Orthorhombic La2RhPtGa6 from first principles

This crystal was modelled from LaPtGa3 (I4mm) by replacing 50% of the Pt by Rh in an ordered pattern.

Method
The DFT code relaxed the cell in PBEsol, with the DFT code's soft PAW datasets, plane waves to 420 eV, Gaussian smearing of 0.1 eV. A copy was also relaxed with the hybrid HSE06, the machine-learned potential PET-OMAD-S and r2SCAN.

Computing times, on virtual CPUs of a shared Intel Xeon server
Method | k-points | One run
PBEsol | 6×6×6 | 2.8 min on 1 CPU
r2SCAN | 6×6×6 | 3.3 min on 1 CPU
HSE06 | 6×6×6 | 4.6 min on 8 CPUs
HISS | 6×6×6 | 4.3 min on 8 CPUs
PET-OMAD-S | n/a | 1 s on 1 CPU
PBEsol+DMFT (w2dynamics) | 6×6×6 | not given
One run is the wall time to compute the 10-atom cell from scratch, at fixed geometry with those k-points, plus any analysis of its bands, orbitals and charges, which differs between methods. DMFT's k-points and times are for primitive cells, which can have fewer atoms, and one run covers its bands and all the iterations of its loop.

HSE06 tends to make a metal's bands too wide and its moments too large, so a GGA is often nearer to measurement. The density of states is a broadened average over interpolated bands, and can be 20% or more from the value at the Fermi level itself.

Structure
{"space_group": "Amm2 (No. 38)", "abc_angstrom": [6.125, 6.106, 10.415], "angles": [90, 90, 90], "sites": [["Ga", "2a", 0, 0, 0.4091], ["Ga", "2b", 0.5, 0, 0.9081], ["Ga", "8f", 0.2525, 0.2435, 0.2587], ["La", "2a", 0, 0, 0.9993], ["La", "2b", 0.5, 0, 0.5064], ["Rh", "2b", 0.5, 0, 0.1399], ["Pt", "2a", 0, 0, 0.6442]]}

Properties
Property | PBEsol | HSE06 | PET-OMAD-S | r2SCAN
Formation energy (eV/atom) | −0.778 | −0.893 | −0.777 | −0.842
Volume per atom (Å³) | 19.47 | 20.04 | 19.36 | 19.94
Bulk modulus (GPa) | 97 | n/a | 89 | 95
Density of states within 0.4 eV of E_F (states/eV per atom) | 0.52 | 0.43 | n/a | 0.49
Shear modulus (GPa) | 34 | n/a | 26 | 35
Debye temperature from elasticity (K) | 247 | n/a | 220 | 254

It has no band gap in PBEsol. It has none in HSE06 or HISS either. Dynamical mean-field theory (PBEsol+DMFT in w2dynamics; U = 4.5 eV and J = 0.67 eV on Rh d; no 4f states) describes the paramagnet at 600 K. Such results depend on U and J. The paramagnet is a Fermi liquid. It has a mass enhancement of 1.0 and no large unscreened d moment.

Stability
At 0 K, PBEsol finds no imaginary vibration at the zone centre.